Crystal record: Sn4Pb2STe5 (P3m1)

Sn4Pb2STe5 was modelled from Sn4Ge2STe5 (P3m1; itself made from Sn2GeTe3 by substitution) by replacing Ge by Pb.

Structure relaxed by r2SCAN in the program VASP. Also run on that structure: the hybrid HSE06 (VASP). Relaxed separately: PBEsol (VASP).

Computing times, on virtual CPUs of a shared Intel Xeon server
Method | k-points | One run
r2SCAN (VASP) | 9×9×2 | not given
r2SCAN (GPAW) | 9×9×2 | 7.9 min on 8 CPUs
PBEsol (VASP) | 9×9×2 | not given
TASK (GPAW) | 9×9×2 | 4.8 min on 6 CPUs
Hartree-Fock (VASP) | 5×5×1 | not given
HSE06 (VASP) | 8×8×2 | not given
One run is the wall time to compute the 12-atom cell from scratch, at fixed geometry with those k-points, plus any analysis of its bands, orbitals and charges, which differs between methods. HSE06 (VASP) takes its exact exchange from every second k-point along each axis.

Spin-orbit coupling is left out of the properties listed below, though the crystal holds Pb and Te. The formation energy's elemental references include the S8 molecule.

The crystal is trigonal (P3m1). Its primitive cell in extended XYZ format, in Å:
12
Lattice="4.4776 0 0 -2.2388 3.8777 0 0 0 21.9203" pbc="T T T"
S 0 0 7.41
Pb 0 2.585 5.764
Pb 0 2.585 16.36
Sn 2.239 1.293 8.834
Sn 0 0 1.953
Sn 2.239 1.293 20.172
Sn 0 0 12.55
Te 2.239 1.293 3.834
Te 0 2.585 0.14
Te 2.239 1.293 14.436
Te 0 0 18.37
Te 0 2.585 10.738

At 0 K, the machine-learned potential MACE-MPA-0 finds a vibration that is very soft or unstable.

Property | r2SCAN | HSE06 | PBEsol
Band gap (eV) | 0.32 | 0.43 | 0.00
Formation energy (eV/atom) | −0.357 | n/a | −0.336
Volume per atom (Å³) | 31.72 | n/a | 30.47
Harmonic-mean electron mass (m_e) | 0.144 | n/a | n/a
Harmonic-mean hole mass (m_e) | 0.07 | n/a | n/a

In r2SCAN the gap is indirect; the valence edge is mainly Te p and Sn s; the conduction edge is mainly Sn p and Te s. Hartree-Fock typically makes a semiconductor's gap 5.9 eV too wide. Hartree-Fock in the program VASP disagrees on the band gap, giving 4.18 eV. TASK in the program GPAW disagrees on the band gap, giving 0.70 eV.